Relaxed structures: LaYO3

A uniaxial stress strained LaYO3 along [11-20]. Positive strain is tensile. The atoms and the rest of the lattice relaxed, so that the only stress is the imposed one.

LaYO3 (P3m1), +1% uniaxial strain along [11-20], relaxed in PBEsol (VASP):
{"group": "Cm", "cell": {"a": 6.498, "b": 3.817, "c": 5.905, "beta": 90.55}, "sites": [["La", "2a", 0.1644, 0.5, 0.2317], ["O", "2a", 0.0015, 0, 0.3663], ["O", "2a", 0.1668, 0.5, 0.6644], ["O", "2a", 0.33, 0, 0.9982], ["Y", "2a", 0.004, 0, 0.7394]]}

LaYO3 (P3m1), +2% uniaxial strain along [11-20], relaxed in PBEsol (VASP):
{"group": "Cm", "cell": {"a": 6.457, "b": 3.855, "c": 5.899, "beta": 91.04}, "sites": [["La", "2a", 0.1623, 0.5, 0.2318], ["O", "2a", 0.003, 0, 0.366], ["O", "2a", 0.1668, 0.5, 0.6646], ["O", "2a", 0.3272, 0, 0.9986], ["Y", "2a", 0.0074, 0, 0.7391]]}

LaYO3 (P3m1), +3% uniaxial strain along [11-20], relaxed in PBEsol (VASP):
{"group": "Cm", "cell": {"a": 6.418, "b": 3.893, "c": 5.894, "beta": 91.52}, "sites": [["La", "2a", 0.1602, 0.5, 0.232], ["O", "2a", 0.0044, 0, 0.3656], ["O", "2a", 0.1668, 0.5, 0.6648], ["O", "2a", 0.3246, 0, 0.999], ["Y", "2a", 0.0107, 0, 0.7387]]}

LaYO3 (P3m1), +3% uniaxial strain along [11-20], other dimensions held, relaxed in PBEsol (VASP):
{"group": "Cm", "cell": {"a": 6.546, "b": 3.893, "c": 5.912, "beta": 90.0}, "sites": [["La", "2a", 0.1639, 0.5, 0.2317], ["O", "2a", 0.0022, 0, 0.3653], ["O", "2a", 0.1667, 0.5, 0.6655], ["O", "2a", 0.3289, 0, 0.0004], ["Y", "2a", 0.005, 0, 0.7371]]}
